Relaxed structures: HfMoN2

In HfMoN2, one Hf atom in 9 was replaced by Na, Zr or W. All runs used one cell of 36 atoms, in which the atoms and the lattice relaxed.

HfMoN2 (P3m1), relaxed in PBEsol (VASP):
{"group": "P3m1", "cell": {"a": 2.975, "c": 5.5}, "sites": [["Hf", "1c", "2/3", "1/3", 0.5], ["Mo", "1b", "1/3", "2/3", 0.9999], ["N", "1a", 0, 0, 0.2375], ["N", "1a", 0, 0, 0.7626]]}

Na substituting for Hf in HfMoN2 (P3m1), 1 in 9, relaxed in PBEsol (VASP):
{"group": "R3m", "cell": {"a": 8.911, "c": 16.483}, "sites": [["Hf", "3a", 0, 0, 0.0559], ["Hf", "3a", 0, 0, 0.3896], ["Hf", "18c", 0.0029, 0.3337, 0.7221], ["Mo", "9b", 0.2191, 0.1095, 0.2228], ["Mo", "9b", 0.2205, 0.1103, 0.8865], ["Mo", "9b", 0.2214, 0.1107, 0.5572], ["N", "9b", 0.1037, 0.5518, 0.4783], ["N", "9b", 0.104, 0.552, 0.2988], ["N", "9b", 0.1092, 0.5546, 0.8096], ["N", "9b", 0.1093, 0.5547, 0.9695], ["N", "9b", 0.111, 0.5555, 0.635], ["N", "9b", 0.1111, 0.5555, 0.1421], ["Na", "3a", 0, 0, 0.7218]]}

Zr substituting for Hf in HfMoN2 (P3m1), 1 in 9, relaxed in PBEsol (VASP):
{"group": "R3m", "cell": {"a": 8.929, "c": 16.51}, "sites": [["Hf", "3a", 0, 0, 0.0559], ["Hf", "3a", 0, 0, 0.3891], ["Hf", "18c", 0.0001, 0.3333, 0.7222], ["Mo", "9b", 0.2211, 0.1106, 0.8881], ["Mo", "9b", 0.2219, 0.1109, 0.2228], ["Mo", "9b", 0.222, 0.111, 0.5558], ["N", "9b", 0.1075, 0.5537, 0.3003], ["N", "9b", 0.1079, 0.5539, 0.4771], ["N", "9b", 0.1109, 0.2217, 0.9681], ["N", "9b", 0.111, 0.2219, 0.4762], ["N", "9b", 0.111, 0.5555, 0.81], ["N", "9b", 0.111, 0.2221, 0.3015], ["Zr", "3a", 0, 0, 0.7218]]}

W substituting for Hf in HfMoN2 (P3m1), 1 in 9, relaxed in PBEsol (VASP):
{"group": "R3m", "cell": {"a": 8.891, "c": 16.507}, "sites": [["Hf", "3a", 0, 0, 0.055], ["Hf", "3a", 0, 0, 0.3892], ["Hf", "18c", 0.0011, 0.3305, 0.7224], ["Mo", "9b", 0.2205, 0.1102, 0.2224], ["Mo", "9b", 0.2212, 0.4424, 0.2225], ["Mo", "9b", 0.222, 0.4439, 0.5554], ["N", "9b", 0.1062, 0.2124, 0.8079], ["N", "9b", 0.1073, 0.2146, 0.6361], ["N", "9b", 0.1088, 0.5544, 0.6341], ["N", "9b", 0.1102, 0.5551, 0.8096], ["N", "9b", 0.111, 0.222, 0.3021], ["N", "9b", 0.111, 0.2221, 0.4766], ["W", "3a", 0, 0, 0.7216]]}
